Relaxed structures: MgIn2

In MgIn2, one Mg atom in 8 was replaced by Li, Cu or Cd. All runs used one cell of 24 atoms, in which the atoms and the lattice relaxed.

MgIn2 (C2/c), relaxed in PBEsol:
{"group": "C2/c", "cell": {"a": 6.415, "b": 6.399, "c": 14.093, "beta": 103.13}, "sites": [["In", "8f", 0.0856, 0.125, 0.9213], ["In", "8f", 0.2498, 0.1251, 0.2495], ["Mg", "8f", 0.0821, 0.375, 0.4143]]}

Li substituting for Mg in MgIn2 (C2/c), 1 in 8, relaxed in PBEsol:
24
Lattice="-6.4338 0.0138 0.0803 0.0138 -6.4283 -0.002 0.1619 3.2182 13.4896" pbc="T T T"
In -0.768 -4.033 1.036
In -4.022 -0.778 1.077
Mg -0.774 -0.788 1.139
Mg -4.013 -4.023 1.178
In -2.359 -5.618 3.388
In -5.582 -2.398 3.427
In -2.365 -2.404 3.356
In -5.59 0.816 3.446
Mg -3.935 -4.004 5.634
Mg -0.74 -0.803 5.594
In -0.73 -4.013 5.705
In -3.942 -0.793 5.746
In -2.309 -2.403 7.851
In -5.535 0.817 7.884
Mg -5.525 -2.397 7.984
Mg -2.315 0.811 7.975
In -3.897 -3.994 10.19
In -0.649 -4.001 10.164
In -3.912 -0.803 10.205
In -0.665 -0.811 10.151
Li -5.47 -2.395 12.373
Mg -2.26 0.813 12.357
In -2.253 -2.401 12.452
In -5.475 0.819 12.5

Li substituting for Mg in MgIn2 (C2/c), 1 in 8, relaxed in r2SCAN:
24
Lattice="-6.4647 0.0107 0.0807 0.0107 -6.4597 0 0.1643 3.23 13.5594" pbc="T T T"
In -0.773 -4.054 1.034
In -4.043 -0.783 1.075
Mg -4.029 -4.038 1.196
Mg -0.784 -0.798 1.155
In -2.372 -5.648 3.412
In -2.379 -2.418 3.372
In -5.611 -2.413 3.45
In -5.615 0.817 3.459
Mg -0.742 -0.81 5.619
Mg -3.958 -4.027 5.659
In -0.736 -4.035 5.747
In -3.96 -0.801 5.787
In -2.322 -2.419 7.878
In -5.559 0.817 7.912
Mg -5.553 -2.412 8.032
Mg -2.325 0.811 8.021
In -3.917 -4.02 10.237
In -0.654 -4.023 10.219
In -0.669 -0.817 10.197
In -3.931 -0.814 10.259
Li -5.498 -2.414 12.446
Mg -2.27 0.813 12.413
In -2.265 -2.417 12.527
In -5.5 0.815 12.574

Li substituting for Mg in MgIn2 (C2/c), 1 in 8, relaxed in HSE06:
24
Lattice="-6.5041 0.0121 0.0825 0.0121 -6.4962 -0.0014 0.1614 3.2511 13.6127" pbc="T T T"
In -0.776 -4.077 1.042
In -4.068 -0.785 1.084
Mg -0.783 -0.798 1.146
Mg -4.057 -4.065 1.187
In -2.384 -5.68 3.424
In -2.395 -2.431 3.382
In -5.647 -2.424 3.463
In -5.649 0.824 3.479
Mg -3.98 -4.048 5.69
Mg -0.749 -0.812 5.65
In -0.741 -4.054 5.767
In -3.985 -0.805 5.806
In -2.343 -2.432 7.917
In -5.59 0.826 7.949
Mg -2.339 0.815 8.045
Mg -5.591 -2.421 8.055
In -0.675 -0.82 10.24
In -3.944 -4.039 10.28
In -0.661 -4.045 10.255
In -3.958 -0.814 10.303
Li -5.534 -2.425 12.494
Mg -2.288 0.821 12.473
In -2.279 -2.429 12.573
In -5.539 0.825 12.623

Cu substituting for Mg in MgIn2 (C2/c), 1 in 8, relaxed in PBEsol:
24
Lattice="-6.4154 0.0077 0.051 0.0079 -6.4077 0.0242 0.2241 3.1512 13.4104" pbc="T T T"
In -0.72 -4.061 0.922
Mg -4.03 -4.063 1.098
In -3.969 -0.826 1.053
Mg -0.714 -0.752 1.051
In -2.318 -5.619 3.34
In -2.314 -2.441 3.306
In -5.55 -2.431 3.36
In -5.546 0.786 3.399
Mg -3.894 -4.022 5.596
Mg -0.725 -0.821 5.56
In -0.709 -4.026 5.683
In -3.906 -0.82 5.665
In -2.301 -2.409 7.815
In -5.498 0.788 7.816
Mg -5.501 -2.406 7.9
Mg -2.299 0.788 7.958
In -0.637 -0.844 10.134
In -3.911 -3.971 10.174
In -0.604 -3.952 10.172
In -3.947 -0.867 10.205
Mg -2.203 0.761 12.253
In -2.239 -2.45 12.361
In -5.406 0.814 12.37
Cu -5.25 -2.547 12.661

Cu substituting for Mg in MgIn2 (C2/c), 1 in 8, relaxed in r2SCAN (doubtful: this method may have relaxed the cell to another structure than the given one):
24
Lattice="-6.4505 0.0196 -0.0257 0.0207 -6.4397 0.1005 0.3806 3.0074 13.54" pbc="T T T"
In -0.6 -4.211 0.871
In -3.837 -0.969 1.123
Mg -0.655 -0.86 1.125
Mg -3.95 -4.142 1.158
In -2.218 0.7 3.329
In -5.479 -2.56 3.374
In -2.182 -2.59 3.356
In -5.477 0.696 3.368
Mg -3.844 -4.098 5.646
Mg -0.659 -0.888 5.625
In -3.861 -0.888 5.671
In -0.64 -4.105 5.818
In -5.477 0.78 7.799
In -2.288 -2.442 7.882
Mg -5.493 -2.425 7.953
Mg -2.314 0.801 7.979
In -0.611 -0.863 10.172
In -3.89 -0.776 10.215
In -0.673 -4.037 10.258
In -4.015 -3.884 10.334
Mg -2.049 0.608 12.38
In -5.297 0.725 12.435
In -2.151 -2.595 12.487
Cu -4.929 -2.928 13.02

Cu substituting for Mg in MgIn2 (C2/c), 1 in 8, relaxed in HSE06:
24
Lattice="-6.4838 0.0096 0.055 0.0098 -6.4756 0.0277 0.2184 3.1777 13.5635" pbc="T T T"
In -0.733 -4.101 0.951
Mg -4.06 -4.107 1.119
In -3.999 -0.846 1.068
Mg -0.728 -0.782 1.082
In -5.597 -2.461 3.408
In -2.332 -2.479 3.359
In -5.604 0.791 3.437
In -2.35 0.785 3.365
Mg -0.733 -0.831 5.629
Mg -3.942 -4.063 5.669
In -3.955 -0.827 5.741
In -0.717 -4.068 5.757
In -2.331 -2.432 7.894
In -5.564 0.804 7.9
Mg -5.567 -2.424 7.993
Mg -2.334 0.805 8.028
In -0.663 -0.838 10.228
In -3.954 -4.011 10.281
In -0.622 -3.995 10.279
In -3.99 -0.861 10.306
Mg -2.231 0.761 12.399
In -2.257 -2.482 12.508
In -5.471 0.808 12.52
Cu -5.336 -2.602 12.834

Cd substituting for Mg in MgIn2 (C2/c), 1 in 8, relaxed in PBEsol:
24
Lattice="-6.4206 0.0046 0.0797 0.0046 -6.4106 -0.0002 0.1681 3.2054 13.718" pbc="T T T"
In -0.836 -3.951 1.104
In -3.949 -0.853 1.142
Mg -4.028 -4.036 1.211
Mg -0.756 -0.769 1.171
In -2.362 -5.608 3.45
In -5.572 -5.605 3.496
In -5.573 -2.399 3.493
In -2.363 -2.403 3.489
Mg -3.939 -4.009 5.73
Mg -0.732 -0.796 5.69
In -0.722 -4.008 5.781
In -3.947 -0.796 5.821
In -2.308 -2.402 7.952
In -5.52 0.805 8.002
Mg -5.517 -2.4 8.092
Mg -2.308 0.803 8.056
In -3.893 -3.995 10.344
In -0.666 -3.992 10.289
In -3.89 -0.812 10.33
In -0.663 -0.81 10.304
Mg -2.253 0.803 12.55
Cd -5.459 -2.4 12.737
In -2.249 -2.402 12.651
In -5.462 0.806 12.684

Cd substituting for Mg in MgIn2 (C2/c), 1 in 8, relaxed in r2SCAN:
24
Lattice="-6.4573 0.0019 0.0801 0.0019 -6.4467 -0.0001 0.1704 3.2234 13.7761" pbc="T T T"
In -0.844 -3.971 1.105
In -3.97 -0.863 1.143
Mg -4.043 -4.054 1.227
Mg -0.769 -0.78 1.186
In -5.606 -5.639 3.507
In -2.377 -5.64 3.469
In -5.607 -2.415 3.508
In -2.377 -2.417 3.511
Mg -3.967 -4.032 5.749
Mg -0.733 -0.802 5.709
In -0.728 -4.032 5.814
In -3.969 -0.802 5.855
In -2.322 -2.417 7.971
In -5.552 0.807 8.023
Mg -5.549 -2.416 8.13
Mg -2.322 0.807 8.088
In -0.671 -4.021 10.326
In -0.668 -0.819 10.342
In -3.917 -4.015 10.382
In -3.915 -0.812 10.366
Mg -2.265 0.806 12.595
In -2.263 -2.417 12.71
In -5.493 0.807 12.745
Cd -5.49 -2.416 12.813

Cd substituting for Mg in MgIn2 (C2/c), 1 in 8, relaxed in HSE06:
24
Lattice="-6.501 0.0025 0.0806 0.0025 -6.483 -0.0003 0.171 3.242 13.8374" pbc="T T T"
In -0.846 -3.996 1.114
Mg -4.068 -4.074 1.227
In -4 -0.865 1.153
Mg -0.776 -0.786 1.186
In -5.643 -5.67 3.519
In -5.644 -2.428 3.526
In -2.393 -2.43 3.528
In -2.395 0.811 3.487
Mg -0.737 -0.808 5.743
Mg -3.995 -4.052 5.784
In -0.73 -4.056 5.836
In -3.999 -0.803 5.877
In -2.338 -2.43 8.01
In -5.59 0.813 8.066
Mg -2.338 0.812 8.113
Mg -5.587 -2.428 8.158
In -3.939 -4.038 10.426
In -0.678 -4.048 10.374
In -3.938 -0.812 10.414
In -0.678 -0.822 10.386
Mg -2.281 0.811 12.665
In -2.278 -2.43 12.767
In -5.53 0.813 12.8
Cd -5.527 -2.428 12.852
